Crystal record: Ag3Sn5 (Cm)

Ag3Sn5 was modelled from Ag3Al5 (Cm) by replacing Al by Sn.

Method
The geometry is from r2SCAN (our DFT code, 500 eV cutoff) under symmetry constraints. Values from the hybrid HSE06 (our DFT code), PBEsol (our DFT code) and the machine-learned potential PET-MAD-S 1.6 follow a separate relaxation.

Computing times, on virtual CPUs of a shared AMD EPYC server
Method | k-points | One run
r2SCAN (our DFT code) | 12×7×12 | 2.6 min on 4 CPUs
r2SCAN (GPAW) | 12×7×12 | not given
PBEsol (our DFT code) | 12×7×12 | 3.3 min on 2 CPUs
r2SCAN (our DFT code, second run) | 12×7×12 | 92 s on 4 CPUs
HISS (our DFT code) | 10×6×10 | 1.9 min on 16 CPUs
HSE06 (our DFT code) | 10×6×10 | 1.7 min on 16 CPUs
PET-MAD-S 1.6 | n/a | under 1 s on 1 CPU
One run is the wall time to compute the 8-atom cell from scratch, at fixed geometry with those k-points, plus any analysis of its bands, orbitals and charges, which differs between methods.

An atom moved by 1.0 Å as the cell relaxed, so its bonds may not be those that it was built with. The cell's proportions changed by 29% as it relaxed. HSE06 tends to make a metal's bands too wide and its moments too large, so a GGA is often nearer to measurement. The density of states is a broadened average over interpolated bands, and can be 20% or more from the value at the Fermi level itself.

Structure
{"space_group": "Cm (No. 8)", "abc_angstrom": [17.988, 3.287, 6.515], "angles": [90, 91.2, 90], "sites": [["Sn", "2a", 0.2625, 0, 0.7265], ["Sn", "2a", 0.3748, 0, 0.1512], ["Sn", "2a", 0.5939, 0, 0.8021], ["Sn", "2a", 0.7167, 0, 0.1464], ["Sn", "2a", 0.9165, 0, 0.7336], ["Ag", "2a", 0.019, 0, 0.0985], ["Ag", "2a", 0.1327, 0, 0.4338], ["Ag", "2a", 0.4973, 0, 0.4451]]}

Properties
Property | Method and value
Formation energy (eV/atom) | r2SCAN gives 0.172, HSE06 gives 0.131, PBEsol gives 0.034, PET-MAD-S 1.6 gives 0.170
Volume per atom (Å³) | r2SCAN gives 24.07, HSE06 gives 24.11, PBEsol gives 23.21, PET-MAD-S 1.6 gives 24.04
Density of states at E_F (states/eV per atom) | r2SCAN gives 0.38, HSE06 gives 0.35, PBEsol gives 0.39

It has no band gap in r2SCAN. It has none in HISS or HSE06 either.

Stability
At 0 K, PET-MAD-S 1.6 finds a vibration that is very soft or unstable. In r2SCAN it is unstable against its elements.